Relaxed structures: HfSiO4

In HfSiO4, a fraction x of the Si atoms was replaced by Sn. Every composition used one cell of 12 atoms with 2 of these sites, and the atoms and the lattice relaxed.

HfSnO4 (Pmma), unstable to distortion according to a learned potential, relaxed in PBE (Quantum ESPRESSO):
{"group": "Pmma", "cell": {"a": 6.312, "b": 6.369, "c": 8.959}, "sites": [["Hf", "2f", 0.25, 0.5, 0.8732], ["O", "2b", 0, 0.5, 0], ["O", "2c", 0, 0, 0.5], ["O", "4k", 0.25, 0.2498, 0.7504], ["Sn", "2e", 0.25, 0, 0.6253]]}
